InGaAl4Se6 (Cm)

This crystal was built from GaAl2Te3 (C2/m) by replacing Te by Se, then replacing 50% of the Ga by In in an ordered pattern.

VASP relaxed the cell in HSE06+D3, with PBE PAW potentials (Al, Ga_d, Se, In_d), a 450 eV cutoff, Gaussian smearing of 0.02 eV, 25% exact exchange screened at 0.2 1/Å, and energies, forces and stresses corrected to twice the k-points along each axis by r2SCAN's change. A copy was also relaxed with r2SCAN+D3(BJ) (VASP) and the machine-learned potential SevenNet-0+D3(BJ).

Computing times, on virtual CPUs of a shared Intel Xeon server
Method | k-points | One run
HSE06+D3 (VASP) | 4×4×2 | not given
r2SCAN+D3(BJ) (VASP) | 7×7×3 | not given
r2SCAN (GPAW) | 7×7×3 | 10 min on 8 CPUs
MS0 (VASP) | 7×7×3 | not given
MN12-SX (VASP) | 4×4×2 | not given
SevenNet-0+D3(BJ) | n/a | under 1 s on 1 CPU
One run is the wall time to compute the 12-atom cell from scratch, at fixed geometry with those k-points, plus any analysis of its bands, orbitals and charges, which differs between methods. Semilocal runs correct the energies, forces and stresses of HSE06+D3 (VASP) for a coarse k-mesh, and a single run's time leaves them out.

HSE06+D3 (VASP): In tests on layered crystals, this functional mostly had a layer's own lattice within 1%, but put the layers 2 to 3% too far apart. The HSE06+D3 k-mesh is coarse, which can put its gap about 0.05 eV off.

data_InGaAl4Se6
_symmetry_space_group_name_H-M 'Cm'
_symmetry_Int_Tables_number 8
_cell_length_a 17.52
_cell_length_b 3.77
_cell_length_c 9.978
_cell_angle_alpha 90
_cell_angle_beta 105.88
_cell_angle_gamma 90
loop_
_atom_site_label
_atom_site_fract_x
_atom_site_fract_y
_atom_site_fract_z
Al1 0.8674 0 0.5688
Al2 0.1323 0 0.4278
Al3 0.573 0 0.0872
Al4 0.436 0 0.9112
In1 0.7518 0 0.6888
Ga1 0.2434 0 0.3164
Se1 0.8541 0 0.9452
Se2 0.1589 0 0.0691
Se3 0.8369 0 0.3197
Se4 0.1453 0 0.6746
Se5 0.5492 0 0.3228
Se6 0.4518 0 0.6683

Method | Band gap (eV) | Formation energy (eV/atom) | Volume per atom (Å³) | Bulk modulus (GPa)
HSE06+D3 | 2.40 | n/a | 26.41 | n/a
r2SCAN+D3(BJ) | 1.97 | −0.747 | 25.87 | n/a
SevenNet-0+D3(BJ) | n/a | −0.613 | 25.02 | 21

In HSE06+D3 the gap is indirect; the valence edge is mainly Se p.

At 0 K, SevenNet-0+D3(BJ) finds no imaginary vibration in a supercell of 24 atoms. Its HSE06+D3 energy of mixing from GaAl2Se3 and InAl2Se3 in the C2/m structure is +3 meV/atom.